Relaxed structures: ZrTi3O8

One point defect at a time was put into ZrTi3O8: Ti vacancy (site 1 of 2); Ti vacancy (site 2 of 2); Ti interstitial. The perfect cell has 48 atoms. Its lattice was held, and the atoms relaxed.

ZrTi3O8 (P-4m2), relaxed in r2SCAN:
{"group": "P-4m2", "cell": {"a": 3.836, "c": 9.888}, "sites": [["O", "2e", 0, 0, 0.2226], ["O", "2f", 0.5, 0.5, 0.301], ["O", "2g", 0, 0.5, 0.0622], ["O", "2g", 0, 0.5, 0.4619], ["Ti", "1c", 0.5, 0.5, 0.5], ["Ti", "2g", 0, 0.5, 0.2638], ["Zr", "1a", 0, 0, 0]]}

ZrTi3O8 (P-4m2), relaxed in r2SCAN+D3(BJ)-ATM:
{"group": "P-4m2", "cell": {"a": 3.831, "c": 9.857}, "sites": [["O", "2e", 0, 0, 0.223], ["O", "2f", 0.5, 0.5, 0.3007], ["O", "2g", 0, 0.5, 0.062], ["O", "2g", 0, 0.5, 0.4624], ["Ti", "1c", 0.5, 0.5, 0.5], ["Ti", "2g", 0, 0.5, 0.2639], ["Zr", "1a", 0, 0, 0]]}

A neutral Ti vacancy (site 1 of 2) in ZrTi3O8 (P-4m2), 48-atom cell, spin-polarized, relaxed in r2SCAN:
{"group": "Imm2", "cell": {"a": 7.672, "b": 7.672, "c": 19.775}, "sites": [["O", "2a", 0, 0, 0.2679], ["O", "2a", 0, 0, 0.508], ["O", "2a", 0, 0, 0.7801], ["O", "2a", 0, 0, 0.9801], ["O", "2b", 0, 0.5, 0.2802], ["O", "2b", 0, 0.5, 0.485], ["O", "2b", 0, 0.5, 0.7839], ["O", "2b", 0, 0.5, 0.9837], ["O", "4c", 0.2471, 0, 0.8605], ["O", "4c", 0.2475, 0.5, 0.6357], ["O", "4c", 0.2498, 0.5, 0.1371], ["O", "4c", 0.2499, 0.5, 0.8658], ["O", "4d", 0, 0.2441, 0.0988], ["O", "4d", 0, 0.253, 0.8991], ["O", "4d", 0, 0.2585, 0.4017], ["O", "4d", 0, 0.2617, 0.6046], ["O", "8e", 0.2447, 0.2498, 0.7178], ["O", "8e", 0.2478, 0.2421, 0.5179], ["Ti", "2a", 0, 0, 0.8809], ["Ti", "2b", 0, 0.5, 0.381], ["Ti", "2b", 0, 0.5, 0.8836], ["Ti", "4d", 0, 0.2516, 0.0015], ["Ti", "4d", 0, 0.2541, 0.4911], ["Ti", "8e", 0.2455, 0.2482, 0.6174], ["Zr", "4c", 0.2455, 0, 0.2502], ["Zr", "4c", 0.2499, 0, 0.7494]]}

A neutral Ti vacancy (site 1 of 2) in ZrTi3O8 (P-4m2), 48-atom cell, spin-polarized, relaxed in PBEsol:
{"group": "Imm2", "cell": {"a": 7.652, "b": 7.652, "c": 19.702}, "sites": [["O", "2a", 0, 0, 0.2799], ["O", "2a", 0, 0, 0.4815], ["O", "2a", 0, 0, 0.7846], ["O", "2a", 0, 0, 0.9834], ["O", "2b", 0, 0.5, 0.2682], ["O", "2b", 0, 0.5, 0.4993], ["O", "2b", 0, 0.5, 0.7817], ["O", "2b", 0, 0.5, 0.9816], ["O", "4c", 0.2435, 0, 0.8618], ["O", "4c", 0.2477, 0, 0.1378], ["O", "4c", 0.2488, 0.5, 0.862], ["O", "4c", 0.2491, 0, 0.6366], ["O", "4d", 0, 0.2464, 0.6017], ["O", "4d", 0, 0.2471, 0.4001], ["O", "4d", 0, 0.2503, 0.8999], ["O", "4d", 0, 0.2525, 0.1004], ["O", "8e", 0.2379, 0.25, 0.7184], ["O", "8e", 0.2497, 0.2502, 0.018], ["Ti", "2a", 0, 0, 0.3839], ["Ti", "2a", 0, 0, 0.8831], ["Ti", "2b", 0, 0.5, 0.8815], ["Ti", "4d", 0, 0.251, 0.0022], ["Ti", "4d", 0, 0.2601, 0.4931], ["Ti", "8e", 0.2459, 0.2498, 0.6178], ["Zr", "4c", 0.2449, 0.5, 0.2511], ["Zr", "4c", 0.2495, 0, 0.2495]]}

A neutral Ti vacancy (site 2 of 2) in ZrTi3O8 (P-4m2), 48-atom cell, spin-polarized, relaxed in r2SCAN:
{"group": "I-4m2", "cell": {"a": 7.672, "c": 19.775}, "sites": [["O", "4e", 0, 0, 0.151], ["O", "4e", 0, 0, 0.3558], ["O", "4f", 0, 0.5, 0.1199], ["O", "4f", 0, 0.5, 0.6501], ["O", "8i", 0, 0.2344, 0.4719], ["O", "8i", 0, 0.2411, 0.2727], ["O", "8i", 0, 0.251, 0.7682], ["O", "8i", 0, 0.2575, 0.968], ["O", "16j", 0.2398, 0.2502, 0.1124], ["Ti", "2d", 0, 0.5, 0.75], ["Ti", "4e", 0, 0, 0.2525], ["Ti", "8i", 0, 0.2468, 0.3634], ["Ti", "8i", 0, 0.2473, 0.8676], ["Zr", "8g", 0.2492, 0.2492, 0.5]]}

A neutral Ti vacancy (site 2 of 2) in ZrTi3O8 (P-4m2), 48-atom cell, spin-polarized, relaxed in PBEsol:
{"group": "I-4m2", "cell": {"a": 7.652, "c": 19.702}, "sites": [["O", "4e", 0, 0, 0.1506], ["O", "4e", 0, 0, 0.3553], ["O", "4f", 0, 0.5, 0.1241], ["O", "4f", 0, 0.5, 0.65], ["O", "8i", 0, 0.2405, 0.4712], ["O", "8i", 0, 0.2425, 0.2723], ["O", "8i", 0, 0.2505, 0.7677], ["O", "8i", 0, 0.254, 0.9679], ["O", "16j", 0.2432, 0.2494, 0.1128], ["Ti", "2d", 0, 0.5, 0.75], ["Ti", "4e", 0, 0, 0.2543], ["Ti", "8i", 0, 0.2467, 0.8673], ["Ti", "8i", 0, 0.2509, 0.3636], ["Zr", "8g", 0.249, 0.249, 0.5]]}

A neutral Ti vacancy (site 2 of 2) in ZrTi3O8 (P-4m2), 48-atom cell, spin-polarized, relaxed in r2SCAN+D3(BJ)-ATM:
{"group": "I-4m2", "cell": {"a": 7.663, "c": 19.714}, "sites": [["O", "4e", 0, 0, 0.1505], ["O", "4e", 0, 0, 0.3554], ["O", "4f", 0, 0.5, 0.1193], ["O", "4f", 0, 0.5, 0.6499], ["O", "8i", 0, 0.2328, 0.4718], ["O", "8i", 0, 0.2418, 0.2722], ["O", "8i", 0, 0.2509, 0.7681], ["O", "8i", 0, 0.2587, 0.9682], ["O", "16j", 0.2395, 0.2503, 0.1126], ["Ti", "2d", 0, 0.5, 0.75], ["Ti", "4e", 0, 0, 0.2524], ["Ti", "8i", 0, 0.2473, 0.8676], ["Ti", "8i", 0, 0.2475, 0.3631], ["Zr", "8g", 0.2491, 0.2491, 0.5]]}

A neutral Ti interstitial in ZrTi3O8 (P-4m2), 48-atom cell, spin-polarized, relaxed in r2SCAN:
49
Lattice="0 7.6716 0 -7.6716 0 0 3.8358 3.8358 9.8877" pbc="T T T"
Zr -7.661 3.745 0.001
Zr -3.847 3.745 0.001
O -3.544 5.7 0.517
O -0.291 5.7 0.517
O -7.236 1.814 0.66
O -4.271 1.814 0.66
Ti -5.754 8.06 1.73
O -3.737 7.688 2.147
O -0.099 7.688 2.147
O -3.89 3.84 2.176
O 0.054 3.84 2.176
Ti -3.766 5.742 2.554
Ti -0.07 5.742 2.554
Ti -3.802 1.988 2.693
Ti -0.034 1.988 2.693
O -5.754 6.212 2.666
O -5.754 1.876 3.016
O -1.918 2.006 2.987
O -1.918 5.726 2.961
O -3.882 5.753 4.47
O 0.046 5.753 4.47
O -3.84 1.911 4.614
O 0.004 1.911 4.614
Ti -1.918 5.762 4.945
Ti 1.918 5.813 4.946
Ti -1.918 9.537 4.994
Ti 1.918 9.6 5.071
O -1.918 3.834 5.349
O 1.918 3.861 5.281
O -1.918 7.659 5.33
O 1.918 7.695 5.35
O 1.918 5.78 6.831
O -1.918 5.751 6.943
O -1.918 9.572 6.931
O 1.918 9.602 7.01
Ti -1.918 3.824 7.199
Ti 1.918 3.884 7.198
Ti -1.918 7.671 7.306
Ti 1.918 7.663 7.314
O -3.809 3.802 7.673
O -0.027 3.802 7.673
O -3.843 7.652 7.726
O 0.007 7.652 7.726
O 1.918 4.338 9.184
O 1.918 7.306 9.327
O -1.918 7.856 9.295
O -1.918 11.287 9.586
Zr 0.105 11.433 9.77
Zr 3.731 11.433 9.77

A neutral Ti interstitial in ZrTi3O8 (P-4m2), 48-atom cell, spin-polarized, relaxed in PBEsol:
49
Lattice="0 7.652 0 -7.652 0 0 3.826 3.826 9.8511" pbc="T T T"
Zr -7.641 3.728 0.005
Zr -3.837 3.728 0.005
O -3.536 5.68 0.515
O -0.29 5.68 0.515
O -7.204 1.804 0.66
O -4.274 1.804 0.66
Ti -5.739 8.04 1.714
O -3.73 7.671 2.138
O -0.096 7.671 2.138
O -3.88 3.829 2.171
O 0.054 3.829 2.171
Ti -3.761 5.727 2.543
Ti -0.065 5.727 2.543
Ti -3.794 1.977 2.686
Ti -0.032 1.977 2.686
O -5.739 6.201 2.662
O -1.913 5.715 2.944
O -5.739 1.865 3.002
O -1.913 1.997 2.973
O -3.863 5.746 4.462
O 0.037 5.746 4.462
O -3.829 1.914 4.604
O 0.003 1.914 4.604
Ti -1.913 5.748 4.924
Ti 1.913 5.79 4.932
Ti -1.913 9.512 4.971
Ti 1.913 9.57 5.058
O -1.913 3.831 5.314
O 1.913 3.852 5.252
O -1.913 7.634 5.299
O 1.913 7.678 5.325
O 1.913 5.768 6.812
O -1.913 5.738 6.912
O -1.913 9.548 6.903
O 1.913 9.581 6.986
Ti -1.913 3.816 7.167
Ti 1.913 3.881 7.172
Ti 1.913 7.647 7.29
Ti -1.913 7.654 7.28
O -3.8 3.795 7.642
O -0.026 3.795 7.642
O -3.833 7.633 7.7
O 0.007 7.633 7.7
O 1.913 4.341 9.148
O 1.913 7.281 9.294
O -1.913 7.835 9.262
O -1.913 11.254 9.554
Zr 0.104 11.399 9.733
Zr 3.722 11.399 9.733

A neutral Ti interstitial in ZrTi3O8 (P-4m2), 48-atom cell, spin-polarized, relaxed in r2SCAN+D3(BJ)-ATM (doubtful):
49
Lattice="0 7.6629 0 -7.6629 0 0 3.8314 3.8314 9.8569" pbc="T T T"
Zr -7.65 3.737 0.002
Zr -3.844 3.737 0.002
O -3.529 5.689 0.516
O -0.302 5.689 0.516
O -7.22 1.808 0.655
O -4.274 1.808 0.655
Ti -5.747 8.048 1.719
O -3.729 7.678 2.144
O -0.102 7.678 2.144
O -3.897 3.833 2.173
O 0.066 3.833 2.173
Ti -3.76 5.732 2.548
Ti -0.072 5.732 2.548
Ti -3.794 1.982 2.682
Ti -0.037 1.982 2.682
O -5.747 6.198 2.664
O -5.747 1.869 3.006
O -1.916 2.008 2.966
O -1.916 5.708 2.953
O -3.874 5.747 4.464
O 0.042 5.747 4.464
O -3.833 1.911 4.599
O 0.002 1.911 4.599
Ti -5.747 5.814 4.923
Ti -1.916 5.757 4.938
Ti -1.916 9.534 4.982
Ti 1.916 9.589 5.044
O -1.916 3.831 5.331
O 1.916 3.853 5.27
O -1.916 7.653 5.308
O 1.916 7.696 5.32
O 1.916 5.778 6.808
O -1.916 5.747 6.926
O -1.916 9.564 6.91
O 1.916 9.598 6.963
Ti -1.916 3.821 7.187
Ti 1.916 3.892 7.185
Ti 1.916 7.649 7.295
Ti -1.916 7.665 7.285
O -3.807 3.803 7.65
O -0.024 3.803 7.65
O -3.839 7.645 7.701
O 0.007 7.645 7.701
O 1.916 4.338 9.159
O 1.916 7.292 9.298
O -1.916 7.859 9.271
O -1.916 11.262 9.547
Zr 0.103 11.415 9.742
Zr 3.728 11.415 9.742
